Magnetic moments of Tb2Mn12Si7 (P-6)

The starting structure is that of Dy2Mn12P7 (P-6), with Dy replaced by Tb, and P replaced by Si.

VASP relaxed the atoms and the lattice in PBE, with PBE PAW potentials (Si, Mn_pv, Tb_3), a 520 eV cutoff, Gaussian smearing of 0.1 eV and 3×3×8 k-points along the computed cell's own vectors. The spins are collinear and spin–orbit coupling is left out, so no moment has an orbital part. An atom's moment is the part within a sphere round it, so the atoms' moments needn't add up to the cell's. In a test, such moments on V to Ni lay typically 0.2 to 0.4 μB from measured ordered moments. In a test, a search of spin orders like the one below ended with antiparallel spins for three in four known antiferromagnets, and with parallel ones for seven in eight ferromagnets.

Computing times, on virtual CPUs of a shared Intel Xeon server
Method | k-points | Work | Runs | Total CPU time
PBE (VASP) | 3×3×8 | 1 cell of 21 atoms, relaxed | 5 | 3.7 h
A total includes any relaxation, mostly from another method's geometry, and further runs for band edges, spin states, other properties or references, whose cells and meshes can differ.

The 4f electrons of Tb are frozen in the core, as in Tb³⁺, so no computed moment includes theirs. By Hund's rules the free ion has 9 μB, from spin and orbit together, and a crystal's field can lower that. The PBE formation energy is against the pure elements, each relaxed by the same method, and has no fitted corrections. In a test on known compounds, such values lay typically 0.05 eV per atom from measured enthalpies, and over 0.18 in one case of ten. It doesn't show whether the crystal is stable against other compounds.

The crystal is hexagonal (P-6). Its 21-atom cell in fractional coordinates:
a, b, c = 9.674, 9.674, 3.578 Å; α, β, γ = 90°, 90°, 120°
Si 0.1243 0.7183 0
Si 0.2817 0.406 0
Si 0.594 0.8757 0
Si 0.7068 0.584 0.5
Si 0.416 0.1229 0.5
Si 0.8771 0.2932 0.5
Si 0 0 0
Mn 0.3858 0.9523 0
Mn 0.0477 0.4335 0
Mn 0.5665 0.6142 0
Mn 0.8782 0.7213 0
Mn 0.2787 0.1569 0
Mn 0.8431 0.1218 0
Mn 0.9513 0.5704 0.5
Mn 0.4296 0.3809 0.5
Mn 0.6191 0.0487 0.5
Mn 0.1296 0.9049 0.5
Mn 0.0951 0.2248 0.5
Mn 0.7752 0.8704 0.5
Tb 0.6667 0.3333 0
Tb 0.3333 0.6667 0.5

Spin moments in μB, without the 4f electrons of Tb, in the same order of atoms:
PBE: −0.10 −0.10 −0.10 −0.10 −0.10 −0.10 −0.12 1.97 1.97 1.97 1.95 1.95 1.95 1.70 1.70 1.70 2.70 2.70 2.70 −0.17 −0.17

Net spin moment of the 21-atom cell, without the 4f electrons of Tb: PBE gives 24.06 μB
Formation energy: PBE gives −0.397 eV/atom
Volume: PBE gives 13.81 Å³ per atom

In PBE the state given has parallel spins, and no gap or one of under 0.1 eV. Its spins started with sizes of 4 μB on Mn. The crystal was first relaxed from a start with parallel spins, and two other patterns of signs were then tried at that geometry. The first state is the one given. The nearest other had antiparallel spins that don't cancel, with a net moment of 19.13 μB for this cell, and lay 23 meV per atom of Mn above it. An order that wasn't tried may lie lower. The relaxation kept the symmetry of the atoms and their starting spins. Any distortions of under 0.02 Å were then averaged out.